Relaxed structures: KSrSb

Films of KSrSb were cut with (10-10) or (11-20) faces. Each has the bulk's composition, and bare surfaces. Indices refer to the conventional cell of the ordered crystal (P63/mmc). The in-plane lattice was held at the bulk's, and all atoms relaxed.

The (10-10) surface of KSrSb (P63/mmc), 10.0 Å film, relaxed in r2SCAN:
12
Lattice="5.8309 0 0 0 7.1929 0 0 0 21.3314" pbc="T T F"
Sr 0 1.798 6.448
Sb 0 5.395 6.638
K 2.915 3.775 8.064
K 2.915 7.014 8.064
Sb 0 1.798 9.713
Sr 0 5.395 9.941
Sr 2.915 1.798 11.39
Sb 2.915 5.395 11.619
K 0 0.179 13.267
K 0 3.417 13.267
Sb 2.915 1.798 14.694
Sr 2.915 5.395 14.883

The (10-10) surface of KSrSb (P63/mmc), 10.0 Å film, relaxed in PBEsol:
12
Lattice="5.7718 0 0 0 7.0743 0 0 0 21.3314" pbc="T T F"
Sr 0 1.769 6.478
Sb 0 5.306 6.683
K 2.886 3.695 8.084
K 2.886 6.916 8.084
Sb 0 1.769 9.717
Sr 0 5.306 9.952
Sr 2.886 1.769 11.38
Sb 2.886 5.306 11.614
K 0 0.158 13.248
K 0 3.379 13.248
Sb 2.886 1.769 14.649
Sr 2.886 5.306 14.854

The (11-20) surface of KSrSb (P63/mmc), 11.5 Å film, relaxed in r2SCAN:
24
Lattice="7.1929 0 0 0 10.0994 0 0 0 21.6582" pbc="T T F"
Sr 5.395 1.355 6.367
Sr 1.798 8.744 6.367
Sb 1.798 1.862 6.465
K 0 5.05 6.494
K 3.596 5.05 6.494
Sb 5.395 8.237 6.465
Sb 5.395 3.311 9.277
Sb 1.798 6.788 9.277
K 0 0 9.428
K 3.596 0 9.428
Sr 1.798 3.387 9.394
Sr 5.395 6.713 9.394
K 0 5.05 12.23
K 3.596 5.05 12.23
Sr 5.395 1.663 12.264
Sr 1.798 8.436 12.264
Sb 1.798 1.739 12.382
Sb 5.395 8.361 12.382
K 0 0 15.164
K 3.596 0 15.164
Sb 5.395 3.188 15.193
Sb 1.798 6.912 15.193
Sr 1.798 3.695 15.291
Sr 5.395 6.405 15.291

The (11-20) surface of KSrSb (P63/mmc), 11.5 Å film, relaxed in PBEsol:
24
Lattice="7.0743 0 0 0 9.997 0 0 0 21.6582" pbc="T T F"
Sr 5.306 1.349 6.412
Sr 1.769 8.648 6.412
Sb 1.769 1.839 6.519
K 0 4.998 6.532
K 3.537 4.998 6.532
Sb 5.306 8.158 6.519
Sb 5.306 3.279 9.287
Sb 1.769 6.718 9.287
K 0 0 9.437
K 3.537 0 9.437
Sr 1.769 3.354 9.414
Sr 5.306 6.643 9.414
Sr 5.306 1.644 12.244
K 0 4.998 12.221
K 3.537 4.998 12.221
Sr 1.769 8.353 12.244
Sb 1.769 1.72 12.371
Sb 5.306 8.277 12.371
K 0 0 15.127
K 3.537 0 15.127
Sb 5.306 3.16 15.139
Sb 1.769 6.837 15.139
Sr 1.769 3.65 15.246
Sr 5.306 6.347 15.246
